Crystal record: GeSb4S7 (P-3m1)

The starting structure is a calculated one from the Open Quantum Materials Database.

Method
r2SCAN+rVV10: meta-GGA DFT (VASP), gave the structure
HSE06: hybrid DFT (VASP), at the r2SCAN+rVV10 geometry
rev-vdW-DF2: plane-wave DFT (Quantum ESPRESSO), relaxed for itself

Computing times, on virtual CPUs of a shared Intel Xeon server
Method | k-points | One run
r2SCAN+rVV10 (VASP) | 8×8×1 | not given
rev-vdW-DF2 (Quantum ESPRESSO) | 8×8×1 | not given
GLLB-SC (GPAW) | 8×8×1 | 1.8 min on 2 CPUs
TASK (GPAW) | 8×8×1 | 3.1 min on 2 CPUs
r2SCANh (VASP) | 4×4×1 | not given
HSE06 (VASP) | 5×5×1 | not given
One run is the wall time to compute the 12-atom cell from scratch, at fixed geometry with those k-points, plus any analysis of its bands, orbitals and charges, which differs between methods. Semilocal runs correct the energies, forces and stresses of HSE06 (VASP) for a coarse k-mesh, and a single run's time leaves them out.

Spin-orbit coupling is left out of the properties listed below, though the crystal holds Sb. The formation energy's elemental references include the S8 molecule. The HSE06 k-mesh is coarse, which can put its gap about 0.05 eV off.

Structure
The crystal is trigonal (P-3m1). Its primitive cell in extended XYZ format, in Å:
12
Lattice="3.875 0 0 -1.9375 3.3558 0 0 0 21.6647" pbc="T T T"
S 0 0 10.832
S 0 0 4.775
S 0 0 16.889
S 0 2.237 14.081
S 1.937 1.119 7.583
S 0 2.237 20.143
S 1.937 1.119 1.521
Ge 0 0 0
Sb 0 2.237 3.347
Sb 1.937 1.119 18.317
Sb 0 2.237 9.021
Sb 1.937 1.119 12.644

Ge has 6 S at 2.71 Å; Sb has 6 S at 2.65 to 2.89 Å.

Properties
Property | Method and value
Band gap (eV) | r2SCAN+rVV10 gives 0.55, HSE06 gives 0.78, rev-vdW-DF2 gives 0.32
Formation energy (eV/atom) | r2SCAN+rVV10 gives −0.292, rev-vdW-DF2 gives −0.335
Volume per atom (Å³) | r2SCAN+rVV10 gives 23.48, rev-vdW-DF2 gives 23.61
Harmonic-mean electron mass (m_e) | r2SCAN+rVV10 gives 0.233, HSE06 gives 0.221, rev-vdW-DF2 gives 0.201
Harmonic-mean hole mass (m_e) | r2SCAN+rVV10 gives 0.57, HSE06 gives 0.50, rev-vdW-DF2 gives 0.36

In r2SCAN+rVV10 the gap is direct; the valence edge is mainly S p and Sb s; the conduction edge is mainly Sb p and S s.